Trigonal Hf4AuCu2Ga from first principles

Hf4AuCu2Ga was derived from Sc4AuCu2Ga (R-3m) by replacing Sc by Hf.

The DFT code relaxed the cell in r2SCAN, with the DFT code's soft PAW datasets, plane waves to 500 eV, Gaussian smearing of 0.1 eV. A copy was also relaxed with the hybrid HSE06 and PBEsol.

Computing times, on virtual CPUs of a shared AMD EPYC server
Method | k-points | One run
r2SCAN | 9×9×9 | 96 s on 1 CPU
PBEsol | 9×9×9 | 60 s on 1 CPU
r2SCAN+SOC | 9×9×9 | 2 min on 4 CPUs
HSE06 | 7×7×7 | 48 s on 12 CPUs
HSEsol | 7×7×7 | 66 s on 12 CPUs
One run is the wall time to compute the 8-atom cell from scratch, at fixed geometry with those k-points, plus any analysis of its bands, orbitals and charges, which differs between methods.

HSE06 tends to make a metal's bands too wide and its moments too large, so a GGA is often nearer to measurement. The density of states is a broadened average over interpolated bands, and can be 20% or more from the value at the Fermi level itself.

The crystal is trigonal (R-3m). Its primitive cell in extended XYZ format, in Å:
8
Lattice="-4.6482 0 0 2.3241 -4.0254 0 2.3241 1.3418 7.5943" pbc="T T T"
Hf 0 0 2.884
Hf 0 -2.684 4.711
Hf -2.324 -1.342 0.995
Hf 2.324 -1.342 6.6
Cu 0 0 5.702
Cu 0 -2.684 1.893
Ga 2.324 -1.342 3.797
Au 0 0 0

Formation energy (eV/atom): r2SCAN gives −0.262, HSE06 gives −0.243, PBEsol gives −0.269
Volume per atom (Å³): r2SCAN gives 17.76, HSE06 gives 18.03, PBEsol gives 17.41
Bulk modulus (GPa): r2SCAN gives 142, HSE06 gives 136, PBEsol gives 144
Density of states at E_F (states/eV per atom): r2SCAN gives 0.83, HSE06 gives 0.62, PBEsol gives 0.90
Shear modulus (GPa): r2SCAN gives 32, HSE06 gives 41, PBEsol gives 28
Debye temperature from elasticity (K): r2SCAN gives 202, HSE06 gives 229, PBEsol gives 191

It has no band gap in r2SCAN, and the states at the Fermi level are mainly Hf d. It has none in HSE06 or HSEsol either.

At 0 K, PBEsol finds no imaginary vibration at the zone centre, though the machine-learned potential MACE-MPA-0 finds it unstable, with imaginary vibration in a supercell of 64 atoms (down to 44i cm⁻¹).